Relaxed structures: Ga4Sb3P

In Ga4Sb3P, one Ga atom in 16 was replaced by Cd or Pb. All runs used one cell of 32 atoms, in which the atoms and the lattice relaxed.

Cd substituting for Ga in Ga4Sb3P (P-43m), 1 in 16, relaxed in r2SCAN (VASP):
{"group": "R3m", "cell": {"a": 16.882, "c": 10.408}, "sites": [["Cd", "3a", 0, 0, 0.5247], ["Ga", "9b", 0.0002, 0.5001, 0.5147], ["Ga", "9b", 0.089, 0.178, 0.1601], ["Ga", "9b", 0.1578, 0.0789, 0.8339], ["Ga", "18c", 0.0868, 0.4119, 0.1598], ["P", "3a", 0, 0, 0.7684], ["P", "9b", 0.1671, 0.3343, 0.0814], ["Sb", "9b", 0.0853, 0.1706, 0.4104], ["Sb", "9b", 0.1676, 0.0838, 0.0859], ["Sb", "18c", 0.0009, 0.2492, 0.7482]]}

Cd substituting for Ga in Ga4Sb3P (P-43m), 1 in 16, relaxed in PBEsol (VASP):
{"group": "R3m", "cell": {"a": 16.818, "c": 10.367}, "sites": [["Cd", "3a", 0, 0, 0.5252], ["Ga", "9b", 0.0002, 0.5001, 0.5151], ["Ga", "9b", 0.0892, 0.1783, 0.16], ["Ga", "9b", 0.1578, 0.0789, 0.8336], ["Ga", "18c", 0.087, 0.4121, 0.1596], ["P", "3a", 0, 0, 0.7677], ["P", "9b", 0.1672, 0.3344, 0.0816], ["Sb", "9b", 0.0849, 0.1698, 0.4106], ["Sb", "9b", 0.1676, 0.0838, 0.0859], ["Sb", "18c", 0.0008, 0.2493, 0.7481]]}

Pb substituting for Ga in Ga4Sb3P (P-43m), 1 in 16, relaxed in r2SCAN (VASP):
{"group": "R3m", "cell": {"a": 16.954, "c": 10.49}, "sites": [["Ga", "9b", 0.0003, 0.5001, 0.5143], ["Ga", "9b", 0.089, 0.178, 0.1559], ["Ga", "9b", 0.16, 0.08, 0.8366], ["Ga", "18c", 0.0859, 0.4097, 0.1616], ["P", "3a", 0, 0, 0.7817], ["P", "9b", 0.1672, 0.3344, 0.0801], ["Pb", "3a", 0, 0, 0.5179], ["Sb", "9b", 0.0899, 0.1798, 0.4057], ["Sb", "9b", 0.1681, 0.0841, 0.0867], ["Sb", "18c", 0.0011, 0.2495, 0.7488]]}

Pb substituting for Ga in Ga4Sb3P (P-43m), 1 in 16, relaxed in PBEsol (VASP):
{"group": "R3m", "cell": {"a": 16.899, "c": 10.44}, "sites": [["Ga", "9b", 0.0002, 0.5001, 0.0145], ["Ga", "9b", 0.089, 0.178, 0.6559], ["Ga", "9b", 0.1598, 0.0799, 0.3358], ["Ga", "18c", 0.086, 0.4091, 0.6622], ["P", "3a", 0, 0, 0.2781], ["P", "9b", 0.1671, 0.3342, 0.5803], ["Pb", "3a", 0, 0, 0.0156], ["Sb", "9b", 0.0904, 0.1808, 0.9064], ["Sb", "9b", 0.1679, 0.084, 0.5865], ["Sb", "18c", 0.001, 0.2496, 0.2491]]}
